Computed properties of NbLi7 (Fm-3m)

This crystal was built from CrCu7 (Fm-3m) by replacing Cr by Nb, then replacing Cu by Li.

Our DFT code relaxed the cell in r2SCAN, with our DFT code's soft PAW datasets, plane waves to 500 eV, Gaussian smearing of 0.1 eV. A copy was also relaxed with the hybrid HSE06 (our DFT code), PBEsol (our DFT code) and the machine-learned potential PET-OMat-S.

Computing times, on virtual CPUs of a shared AMD EPYC server
Method | k-points | One run
r2SCAN (our DFT code) | 8×8×8 | 16 s on 1 CPU
r2SCAN (GPAW) | 8×8×8 | not given
PBEsol (our DFT code) | 8×8×8 | 11 s on 1 CPU
SCAN (GPAW) | 8×8×8 | not given
HISS (our DFT code) | 7×7×7 | 35 s on 4 CPUs
HSE06 (our DFT code) | 7×7×7 | 28 s on 4 CPUs
PET-OMat-S | n/a | under 1 s on 1 CPU
One run is the wall time to compute the 8-atom cell from scratch, at fixed geometry with those k-points, plus any analysis of its bands, orbitals and charges, which differs between methods.

HSE06 tends to make a metal's bands too wide and its moments too large, so a GGA is often nearer to measurement. The density of states is a broadened average over interpolated bands, and can be 20% or more from the value at the Fermi level itself. A review of the runs doubts the density of states, as a missing or small moment may come from starting with too little spin, or none.

Property | Method and value
Formation energy (eV/atom) | r2SCAN gives 0.468, HSE06 gives 0.511, PBEsol gives 0.454, PET-OMat-S gives 0.328
Volume per atom (Å³) | r2SCAN gives 18.72, HSE06 gives 18.58, PBEsol gives 18.03, PET-OMat-S gives 18.84
Density of states at E_F (states/eV per atom) | r2SCAN gives 1.49, HSE06 gives 1.19, PBEsol gives 1.58
Highest phonon at Γ (cm⁻¹) | HSE06 gives 360, PBEsol gives 375, PET-OMat-S gives 363

It has no band gap in r2SCAN, and the states at the Fermi level are mainly Nb d. It has none in HISS or HSE06 either.

At 0 K, r2SCAN finds it unstable against strain, though local-orbital WC in the program SIESTA finds no imaginary vibration at the zone centre. In r2SCAN it is unstable against its elements.

The crystal is cubic (Fm-3m). Its primitive cell in fractional coordinates:
a, b, c = 5.961, 5.961, 5.961 Å; α, β, γ = 60°, 60°, 60°
Nb 0 0 0
Li 0.5 0.5 0.5
Li 0.5 0 0
Li 0.5 0 0.5
Li 0 0.5 0.5
Li 0 0.5 0
Li 0.5 0.5 0
Li 0 0 0.5